Relaxed structures: FeCoNi

In FeCoNi, every Fe atom was replaced by Mn, Mo or Ru. Each began in the structure of FeCoNi, and the atoms and the lattice relaxed within its symmetry.

RuCoNi (I4mm), held on the lattice of FeCoNi, spin-polarized, relaxed in PBE (VASP):
{"group": "I4mm", "cell": {"a": 2.49, "c": 10.834}, "sites": [["Co", "2a", 0, 0, 0.0018], ["Ni", "2a", 0, 0, 0.6618], ["Ru", "2a", 0, 0, 0.3364]]}
